Computed properties of Ga7As5Sb2 (I-4m2)

Ga7As5Sb2 was derived from Al7As5Sb2 (I-4m2; itself made from AlAs by substitution) by replacing Al by Ga.

The geometry is from r2SCAN (our DFT code, 500 eV cutoff) under symmetry constraints. Single-point runs followed with the hybrid HSE06 (our DFT code).

Computing times, on virtual CPUs of a shared AMD EPYC server
Method | k-points | One run
r2SCAN (our DFT code) | 6×6×6 | 2.1 min on 1 CPU
CAM-B3LYP (VASP) | 3×3×3 | not given
HSE06 (our DFT code) | 3×3×3 | 93 s on 2 CPUs
One run is the wall time to compute the 14-atom cell from scratch, at fixed geometry with those k-points, plus any analysis of its bands, orbitals and charges, which differs between methods.

Spin-orbit coupling is left out of the properties listed below, though the crystal holds Sb. For the thermal conductivity, force constants were fitted to randomly displaced supercells, with k-meshes of their own, for the phonons' Boltzmann equation with three-phonon, four-phonon and isotope scattering. The crystal is perfect, ordered and at its 0 K volume, and conduction and scattering by electrons are left out. With r2SCAN or PBEsol, half of about 90 measured crystals came within a fifth and nine in ten within a factor of 2, not counting the softest and most anharmonic, for which no value is given. Where a gap was too narrow for Born charges, long-range dipole forces are left out, which in tests changed a value by up to about 10%. A random alloy can conduct several times less than an ordered one, and tens of times less if its masses differ widely. A learned potential lacks long-range dipole forces, and is typically 10 to 25% from DFT. A review of the runs doubts the band gap from CAM-B3LYP (VASP), as the k-mesh, or the interpolation on it, may be too coarse.

Property | r2SCAN | HSE06
Band gap (eV) | 0.45 | 0.87
Formation energy (eV/atom) | −0.365 | n/a
Volume per atom (Å³) | 24.42 | n/a
Mean lattice thermal conductivity at 300 K (W/(m K)) | 20.8 | n/a

In r2SCAN the gap is direct; the valence edge is mainly Sb p and As p; the conduction edge is mainly Ga s and As s. CAM-B3LYP typically makes a semiconductor's gap 2.5 eV too wide. The hybrid CAM-B3LYP in the program VASP disagrees on the band gap, giving 4.64 eV. Local-orbital LDA in the program SIESTA disagrees on the band gap, giving 0.00 eV. mBJ in the program VASP has no result, as it failed a test of convergence.

The measured band gap is 1.02 eV at 295 K (Ahmad et al., 2017; on samples of about this composition whose sites are disordered), while HSE06 gives 0.87 eV.

At 0 K, r2SCAN finds no imaginary vibration at the zone centre.

data_Ga7As5Sb2
_symmetry_space_group_name_H-M 'I-4m2'
_symmetry_Int_Tables_number 119
_cell_length_a 4.108
_cell_length_b 4.108
_cell_length_c 40.527
_cell_angle_alpha 90
_cell_angle_beta 90
_cell_angle_gamma 90
loop_
_atom_site_label
_atom_site_fract_x
_atom_site_fract_y
_atom_site_fract_z
Ga1 0 0 0.0683
Ga2 0 0 0.3632
Ga3 0 0 0.2157
Ga4 0 0 0.5
As1 0 0.5 0.1026
As2 0 0.5 0.25
As3 0.5 0 0.0342
Sb1 0.5 0 0.1762